Relaxed structures: SnGe2Te3

In SnGe2Te3, every Sn atom was replaced by Cr, Pt or Pb. Each began in the structure of SnGe2Te3, and the atoms and the lattice relaxed within its symmetry.

SnGe2Te3 (Immm), unstable to distortion according to a learned potential, relaxed in r2SCAN (VASP):
{"group": "Immm", "cell": {"a": 4.308, "b": 6.116, "c": 12.97}, "sites": [["Ge", "4i", 0, 0, 0.3346], ["Sn", "2a", 0, 0, 0], ["Te", "2d", 0, 0.5, 0], ["Te", "4j", 0, 0.5, 0.3235]]}

SnGe2Te3 (Immm), unstable to distortion according to a learned potential, relaxed in vdW-DF-cx (SIESTA):
{"group": "Immm", "cell": {"a": 4.316, "b": 6.127, "c": 12.996}, "sites": [["Ge", "4i", 0, 0, 0.3355], ["Sn", "2a", 0, 0, 0], ["Te", "2d", 0, 0.5, 0], ["Te", "4j", 0, 0.5, 0.3232]]}

PtGe2Te3 (Immm), unstable to distortion according to a learned potential, relaxed in PBEsol (Quantum ESPRESSO):
{"group": "Immm", "cell": {"a": 4.065, "b": 5.738, "c": 12.063}, "sites": [["Ge", "4i", 0, 0, 0.3283], ["Pt", "2a", 0, 0, 0], ["Te", "2d", 0, 0.5, 0], ["Te", "4j", 0, 0.5, 0.3486]]}

PtGe2Te3 (Immm), unstable to distortion according to a learned potential, relaxed in vdW-DF-cx (SIESTA):
{"group": "Immm", "cell": {"a": 4.123, "b": 5.799, "c": 12.214}, "sites": [["Ge", "4i", 0, 0, 0.328], ["Pt", "2a", 0, 0, 0], ["Te", "2d", 0, 0.5, 0], ["Te", "4j", 0, 0.5, 0.3505]]}

PbGe2Te3 (Immm), unstable to distortion according to a learned potential, relaxed in PBEsol (Quantum ESPRESSO):
{"group": "Immm", "cell": {"a": 4.28, "b": 6.106, "c": 12.971}, "sites": [["Ge", "4i", 0, 0, 0.3365], ["Pb", "2a", 0, 0, 0], ["Te", "2d", 0, 0.5, 0], ["Te", "4j", 0, 0.5, 0.318]]}

PbGe2Te3 (Immm), unstable to distortion according to a learned potential, relaxed in vdW-DF-cx (SIESTA):
{"group": "Immm", "cell": {"a": 4.34, "b": 6.182, "c": 13.141}, "sites": [["Ge", "4i", 0, 0, 0.3363], ["Pb", "2a", 0, 0, 0], ["Te", "2d", 0, 0.5, 0], ["Te", "4j", 0, 0.5, 0.319]]}
